Relaxed structures: Sc2InGaO6

The Sc and In atoms of Sc2InGaO6 were arranged in different patterns on the sites that they share. All patterns used one cell of 20 atoms with 6 of these sites, and the atoms and the lattice relaxed.

Sc2InGaO6 (R3), R3 order with 54% unlike pairs, relaxed in PBE (VASP):
{"group": "R3", "cell": {"a": 5.33, "c": 14.38}, "sites": [["Ga", "3a", 0, 0, 0.648], ["In", "3a", 0, 0, 0.8609], ["O", "9b", 0.0093, 0.706, 0.746], ["O", "9b", 0.0177, 0.3817, 0.9179], ["Sc", "3a", 0, 0, 0.1433], ["Sc", "3a", 0, 0, 0.356]]}

Sc2InGaO6 (R3), R3 order with 46% unlike pairs, relaxed in PBE (VASP):
{"group": "R3", "cell": {"a": 5.356, "c": 14.209}, "sites": [["Ga", "3a", 0, 0, 0.6458], ["In", "3a", 0, 0, 0.359], ["O", "9b", 0.0116, 0.3656, 0.9156], ["O", "9b", 0.0182, 0.7198, 0.7484], ["Sc", "3a", 0, 0, 0.1451], ["Sc", "3a", 0, 0, 0.8582]]}

Sc2InGaO6 (R3), R3 order with 23% unlike pairs, relaxed in PBE (VASP):
{"group": "R3", "cell": {"a": 5.345, "c": 28.635}, "sites": [["Ga", "3a", 0, 0, 0.3244], ["Ga", "3a", 0, 0, 0.8223], ["In", "3a", 0, 0, 0.5706], ["In", "3a", 0, 0, 0.9303], ["O", "9b", 0.007, 0.2957, 0.8726], ["O", "9b", 0.0345, 0.6836, 0.7911], ["O", "9b", 0.0413, 0.3683, 0.0413], ["O", "9b", 0.0426, 0.6928, 0.294], ["Sc", "3a", 0, 0, 0.0714], ["Sc", "3a", 0, 0, 0.1761], ["Sc", "3a", 0, 0, 0.4286], ["Sc", "3a", 0, 0, 0.6793]]}
